Relaxed structures: RuCo2Ni

Hydrostatic pressure was applied to RuCo2Ni. The atoms and the lattice relaxed at each pressure.

RuCo2Ni (Cm), at 4 GPa, spin-polarized, relaxed in PBEsol (VASP):
{"group": "Cm", "cell": {"a": 8.238, "b": 2.498, "c": 4.317, "beta": 100.1}, "sites": [["Co", "2a", 0.0023, 0, 0.0053], ["Co", "2a", 0.2474, 0.5, 0.2491], ["Ni", "2a", 0.4982, 0, 0.4911], ["Ru", "2a", 0.2521, 0, 0.7545]]}

RuCo2Ni (Cm), at 8 GPa, spin-polarized, relaxed in PBEsol (VASP):
{"group": "Cm", "cell": {"a": 8.195, "b": 2.488, "c": 4.292, "beta": 100.11}, "sites": [["Co", "2a", 0.0024, 0, 0.0048], ["Co", "2a", 0.2474, 0.5, 0.2495], ["Ni", "2a", 0.4981, 0, 0.4909], ["Ru", "2a", 0.2521, 0, 0.7548]]}

RuCo2Ni (Cm), at 16 GPa, spin-polarized, relaxed in PBEsol (VASP):
{"group": "Cm", "cell": {"a": 8.123, "b": 2.47, "c": 4.248, "beta": 100.16}, "sites": [["Co", "2a", 0.0025, 0, 0.0036], ["Co", "2a", 0.2475, 0.5, 0.2505], ["Ni", "2a", 0.4979, 0, 0.4906], ["Ru", "2a", 0.252, 0, 0.7554]]}
